Relaxed structures: CeSn3

Films of CeSn3 with (111) faces were cut to different thicknesses. Each has the bulk's composition, and bare surfaces. The in-plane lattice was held at the bulk's, and all atoms relaxed.

CeSn3 (Pm-3m), relaxed in PBE (VASP):
{"group": "Pm-3m", "cell": {"a": 4.719}, "sites": [["Ce", "1a", 0, 0, 0], ["Sn", "3c", 0, 0.5, 0.5]]}

The (111) surface of CeSn3 (Pm-3m), 5.4 Å film, relaxed in PBE (VASP):
8
Lattice="6.6735 0 0 -3.3368 5.7794 0 0 0 15.7245" pbc="T T F"
Sn 0 1.819 6.498
Sn -1.761 4.87 6.498
Sn 1.761 4.87 6.498
Ce 3.337 1.926 6.636
Ce 0 3.853 9.088
Sn 1.576 0.91 9.226
Sn 5.098 0.91 9.226
Sn 3.337 3.96 9.226

The (111) surface of CeSn3 (Pm-3m), 8.2 Å film, relaxed in PBE (VASP):
12
Lattice="6.6735 0 0 -3.3368 5.7794 0 0 0 18.4489" pbc="T T F"
Sn 0 1.926 6.415
Sn -1.669 4.816 6.415
Sn 1.669 4.816 6.415
Ce 3.337 1.926 6.677
Sn 1.668 0.963 9.224
Sn 5.005 0.963 9.224
Ce 0 3.853 9.224
Sn 3.337 3.853 9.224
Ce 0 0 11.772
Sn 3.337 0.001 12.034
Sn 1.669 2.889 12.034
Sn 5.005 2.889 12.034

The (111) surface of CeSn3 (Pm-3m), 10.9 Å film, relaxed in PBE (VASP):
16
Lattice="6.6735 0 0 -3.3368 5.7794 0 0 0 21.1734" pbc="T T F"
Sn 0 1.911 6.441
Sn -1.681 4.824 6.441
Sn 1.681 4.824 6.441
Ce 3.337 1.926 6.682
Sn 1.629 0.941 9.161
Sn 5.044 0.941 9.161
Sn 3.337 3.898 9.161
Ce 0 3.853 9.352
Ce 0 0 11.822
Sn -1.629 2.912 12.012
Sn 1.629 2.912 12.012
Sn 0 5.735 12.012
Ce 3.337 1.926 14.492
Sn 0 1.942 14.733
Sn -1.655 4.809 14.733
Sn 1.655 4.809 14.733
